LaNi4B4 (P42/n)

The starting structure is that of LaIr4B4 (P42/n), with Ir replaced by Ni.

Method
VASP relaxed the atoms and the lattice in PBE, with PBE PAW potentials (B, Ni_pv, La), a 520 eV cutoff, Gaussian smearing of 0.1 eV and 4×4×7 k-points along the computed cell's own vectors. The spins are collinear and spin–orbit coupling is left out, so no moment has an orbital part. An atom's moment is the part within a sphere round it, so the atoms' moments needn't add up to the cell's.

Computing times, on virtual CPUs of a shared Intel Xeon server
Method | k-points | Work | Runs | Total CPU time
PBE (VASP) | 4×4×7 | 1 cell of 18 atoms, relaxed | 4 | 83 min
A total includes any relaxation, mostly from another method's geometry, and further runs for band edges, spin states, other properties or references, whose cells and meshes can differ.

The PBE formation energy is against the pure elements, each relaxed by the same method, and has no fitted corrections. In a test on known compounds, such values lay typically 0.05 eV per atom from measured enthalpies, and over 0.18 in one case of ten. It doesn't show whether the crystal is stable against other compounds.

Structure
The crystal is tetragonal (P42/n). Its 18-atom cell in extended XYZ format, in Å:
18
Lattice="7.3349 0 0 0 7.3349 0 0 0 3.6896" pbc="T T T"
B 5.798 4.915 2.185
B 2.13 1.248 3.349
B 6.087 2.13 0.341
B 1.248 5.204 0.341
B 1.537 2.419 2.185
B 5.204 6.087 3.349
B 4.915 1.537 1.504
B 2.419 5.798 1.504
Ni 0.72 2.598 0.334
Ni 6.615 4.737 0.334
Ni 1.07 4.388 2.179
Ni 4.737 0.72 3.356
Ni 2.947 1.07 1.511
Ni 4.388 6.265 1.511
Ni 2.598 6.615 3.356
Ni 6.265 2.947 2.179
La 3.667 3.667 0
La 0 0 1.845

Spin moments in μB, in the same order of atoms:
PBE: 0.00 0.00 0.00 0.00 0.00 0.00 0.00 0.00 0.00 0.00 0.00 0.00 0.00 0.00 0.00 0.00 0.00 0.00

Results
Net spin moment of the 18-atom cell: PBE gives 0.00 μB
Formation energy: PBE gives −0.383 eV/atom
Volume: PBE gives 11.03 Å³ per atom

In PBE the state given has no atom with a moment of 0.1 μB or more, and no gap or one of under 0.1 eV. Its spins started with sizes of 1.5 μB on Ni. The crystal was first relaxed from a start with parallel spins, and two other patterns of signs were then tried at that geometry. Both ended with much the same moments as the first. An order that wasn't tried may lie lower. The relaxation kept the symmetry of the atoms and their starting spins. Any distortions of under 0.02 Å were then averaged out.